Relaxed structures: Cs2Pb2Br3I3

Hydrostatic pressure was applied to Cs2Pb2Br3I3. The atoms and the lattice relaxed at each pressure.

Cs2Pb2Br3I3 (Pmmm), at 0.5 GPa, relaxed in PBEsol:
{"group": "Pmmm", "cell": {"a": 5.801, "b": 6.029, "c": 12.458}, "sites": [["Br", "1b", 0.5, 0, 0], ["Br", "1d", 0.5, 0, 0.5], ["Br", "1g", 0, 0.5, 0.5], ["Cs", "2t", 0.5, 0.5, 0.2601], ["I", "1e", 0, 0.5, 0], ["I", "2q", 0, 0, 0.2509], ["Pb", "1a", 0, 0, 0], ["Pb", "1c", 0, 0, 0.5]]}

Cs2Pb2Br3I3 (Pmmm), at 1 GPa, relaxed in PBEsol:
{"group": "Pmmm", "cell": {"a": 5.761, "b": 5.985, "c": 12.362}, "sites": [["Br", "1b", 0.5, 0, 0], ["Br", "1d", 0.5, 0, 0.5], ["Br", "1g", 0, 0.5, 0.5], ["Cs", "2t", 0.5, 0.5, 0.2597], ["I", "1e", 0, 0.5, 0], ["I", "2q", 0, 0, 0.2508], ["Pb", "1a", 0, 0, 0], ["Pb", "1c", 0, 0, 0.5]]}

Cs2Pb2Br3I3 (Pmmm), at 2 GPa, relaxed in PBEsol:
{"group": "Pmmm", "cell": {"a": 5.691, "b": 5.908, "c": 12.197}, "sites": [["Br", "1b", 0.5, 0, 0], ["Br", "1d", 0.5, 0, 0.5], ["Br", "1g", 0, 0.5, 0.5], ["Cs", "2t", 0.5, 0.5, 0.2592], ["I", "1e", 0, 0.5, 0], ["I", "2q", 0, 0, 0.2507], ["Pb", "1a", 0, 0, 0], ["Pb", "1c", 0, 0, 0.5]]}
